Relaxed structures: Pb2ZrSnO6

In Pb2ZrSnO6, every O atom was replaced by S or Se. Each began in the structure of Pb2ZrSnO6, and the atoms and the lattice relaxed within its symmetry.

Pb2ZrSnS6 (Cm), relaxed in PBEsol (VASP):
{"group": "Cm", "cell": {"a": 11.962, "b": 8.677, "c": 5.134, "beta": 94.49}, "sites": [["Pb", "4b", 0.3127, 0.2544, 0.948], ["S", "2a", 0.1974, 0.5, 0.591], ["S", "2a", 0.2346, 0, 0.5596], ["S", "2a", 0.4676, 0, 0.0301], ["S", "2a", 0.481, 0.5, 0.0274], ["S", "4b", 0.4223, 0.2668, 0.4953], ["Sn", "2a", 0.0378, 0, 0.5706], ["Zr", "2a", 0.0047, 0.5, 0.5488]]}
